Relaxed structures: InAlO3

In InAlO3, one Al atom in 8 was replaced by Si, Zn or Ga. All runs used one cell of 40 atoms, in which the atoms and the lattice relaxed.

Si substituting for Al in InAlO3 (R3c), 1 in 8, relaxed in LDA (VASP):
{"group": "R3", "cell": {"a": 10.238, "c": 13.105}, "sites": [["Al", "3a", 0, 0, 0.3512], ["Al", "9b", 0.0012, 0.5002, 0.8516], ["Al", "9b", 0.0023, 0.5, 0.3521], ["In", "3a", 0, 0, 0.1281], ["In", "3a", 0, 0, 0.6192], ["In", "9b", 0.0001, 0.4996, 0.6278], ["In", "9b", 0.0023, 0.5025, 0.1262], ["O", "9b", 0.0034, 0.2018, 0.0914], ["O", "9b", 0.0046, 0.7037, 0.0894], ["O", "9b", 0.006, 0.3023, 0.5927], ["O", "9b", 0.0073, 0.8013, 0.5911], ["O", "9b", 0.026, 0.1535, 0.7592], ["O", "9b", 0.0302, 0.8686, 0.2584], ["O", "9b", 0.161, 0.1307, 0.9188], ["O", "9b", 0.1718, 0.0364, 0.426], ["Si", "3a", 0, 0, 0.8474]]}

Zn substituting for Al in InAlO3 (R3c), 1 in 8, spin-polarized, relaxed in LDA (VASP):
{"group": "R3", "cell": {"a": 10.266, "c": 13.326}, "sites": [["Al", "3a", 0, 0, 0.3513], ["Al", "9b", 0, 0.5002, 0.8507], ["Al", "9b", 0.1666, 0.8319, 0.6842], ["In", "3a", 0, 0, 0.1313], ["In", "3a", 0, 0, 0.6345], ["In", "9b", 0.0011, 0.5011, 0.1308], ["In", "9b", 0.1676, 0.3362, 0.9644], ["O", "9b", 0.0041, 0.806, 0.5896], ["O", "9b", 0.0055, 0.7, 0.0911], ["O", "9b", 0.0057, 0.3071, 0.5878], ["O", "9b", 0.0066, 0.1993, 0.0887], ["O", "9b", 0.0251, 0.1665, 0.7508], ["O", "9b", 0.0294, 0.8683, 0.2568], ["O", "9b", 0.1723, 0.0339, 0.4228], ["O", "9b", 0.1837, 0.1494, 0.9246], ["Zn", "3a", 0, 0, 0.8553]]}

Ga substituting for Al in InAlO3 (R3c), 1 in 8, relaxed in LDA (VASP):
{"group": "R3", "cell": {"a": 10.25, "c": 13.272}, "sites": [["Al", "3a", 0, 0, 0.3509], ["Al", "9b", 0.0001, 0.5, 0.8509], ["Al", "9b", 0.1665, 0.833, 0.6841], ["Ga", "3a", 0, 0, 0.8528], ["In", "3a", 0, 0, 0.1304], ["In", "3a", 0, 0, 0.6304], ["In", "9b", 0.0016, 0.5013, 0.13], ["In", "9b", 0.1672, 0.3355, 0.9639], ["O", "9b", 0.0048, 0.8055, 0.5898], ["O", "9b", 0.0054, 0.7002, 0.0904], ["O", "9b", 0.006, 0.1998, 0.0893], ["O", "9b", 0.006, 0.3063, 0.5887], ["O", "9b", 0.0261, 0.1633, 0.754], ["O", "9b", 0.0291, 0.8679, 0.2568], ["O", "9b", 0.1721, 0.0342, 0.4231], ["O", "9b", 0.1776, 0.1442, 0.9241]]}
